Relaxed structures: In2PBi

In In2PBi, every In atom was replaced by Ga or Tl. Each began in the structure of In2PBi, and the atoms and the lattice relaxed within its symmetry.

In2PBi (I-42d), relaxed in HSEsol (our DFT code):
{"group": "I-42d", "cell": {"a": 6.264, "c": 12.353}, "sites": [["Bi", "4a", 0, 0, 0], ["In", "8d", 0.208, 0.75, 0.625], ["P", "4b", 0, 0, 0.5]]}

Ga2PBi (I-42d), relaxed in HSEsol (our DFT code):
{"group": "I-42d", "cell": {"a": 5.85, "c": 11.529}, "sites": [["Bi", "4a", 0, 0, 0], ["Ga", "8d", 0.2031, 0.75, 0.625], ["P", "4b", 0, 0, 0.5]]}

Tl2PBi (I-42d), relaxed in r2SCAN+SOC (our DFT code):
{"group": "I-42d", "cell": {"a": 6.501, "c": 12.76}, "sites": [["Bi", "4a", 0, 0, 0], ["P", "4b", 0, 0, 0.5], ["Tl", "8d", 0.2061, 0.75, 0.625]]}

Tl2PBi (I-42d), relaxed in HSEsol (our DFT code):
{"group": "I-42d", "cell": {"a": 6.397, "c": 12.565}, "sites": [["Bi", "4a", 0, 0, 0], ["P", "4b", 0, 0, 0.5], ["Tl", "8d", 0.2082, 0.75, 0.625]]}

Tl2PBi (I-42d), relaxed in LDA (CP2K):
{"group": "I-42d", "cell": {"a": 6.397, "c": 12.591}, "sites": [["Bi", "4a", 0, 0, 0], ["P", "4b", 0, 0, 0.5], ["Tl", "8d", 0.209, 0.75, 0.625]]}

Tl2PBi (I-42d), held on the lattice of In2PBi, relaxed in HSEsol (our DFT code):
{"group": "I-42d", "cell": {"a": 6.267, "c": 12.349}, "sites": [["Bi", "4a", 0, 0, 0], ["P", "4b", 0, 0, 0.5], ["Tl", "8d", 0.2076, 0.75, 0.625]]}

Tl2PBi (I-42d), held on the lattice of In2PBi, relaxed in HSE06 (our DFT code):
{"group": "I-42d", "cell": {"a": 6.334, "c": 12.476}, "sites": [["Bi", "4a", 0, 0, 0], ["P", "4b", 0, 0, 0.5], ["Tl", "8d", 0.2077, 0.75, 0.625]]}
